Crystal record: Co6PdCu (Pmm2)

This crystal was built from Co6PtNi (Pmm2; itself made from Co3Ni by substitution) by replacing Pt by Pd, then replacing Ni by Cu.

Method
PBEsol: plane-wave DFT (VASP), gave the structure
PET-OMat-S: machine-learned potential, relaxed for itself

Computing times, on virtual CPUs of a shared AMD EPYC server
Method | k-points | One run
PBEsol (VASP) | 15×5×9 | not given
PET-OMat-S | n/a | under 1 s on 1 CPU
PBEsol+DMFT (w2dynamics) | 14×8×4 | 18 min on 16 CPUs
One run is the wall time to compute the 8-atom cell from scratch, at fixed geometry with those k-points, plus any analysis of its bands, orbitals and charges, which differs between methods. DMFT's k-points and times are for primitive cells, which can have fewer atoms, and one run covers its bands and all the iterations of its loop.

The density of states is a broadened average over interpolated bands, and can be 20% or more from the value at the Fermi level itself. The spins were started parallel, and another order may lie lower.

Structure
The crystal is orthorhombic (Pmm2). Its primitive cell in extended XYZ format, in Å:
8
Lattice="2.5339 0 0 0 8.1437 0 0 0 4.3013" pbc="T T T"
Co 0 4.072 4.297
Co 0 6.015 1.466
Co 0 2.129 1.466
Co 1.267 4.072 2.124
Co 1.267 5.994 3.581
Co 1.267 2.149 3.581
Cu 1.267 0 2.139
Pd 0 0 4.285

Properties
Property | PBEsol | PET-OMat-S
Formation energy (eV/atom) | 0.064 | 0.051
Spin moment per atom (μB) | 1.25 | n/a
Volume per atom (Å³) | 11.09 | 11.60
Bulk modulus (GPa) | n/a | 177
Density of states at E_F (states/eV per atom) | 0.97 | n/a

It has no band gap in PBEsol, and the states at the Fermi level are mainly Co d. Dynamical mean-field theory (PBEsol+DMFT in w2dynamics; U = 7.3 eV and J = 0.88 eV on Co d; U = 5.1 eV and J = 0.7 eV on Pd d) describes the paramagnet at 600 K. Such results depend on U and J. The paramagnet is a Fermi liquid. It has a mass enhancement of 2.3 and unscreened d moments of up to 0.9 μB.

Stability
At 0 K, PET-OMat-S finds no imaginary vibration in a supercell of 64 atoms. In PBEsol it is unstable against its elements.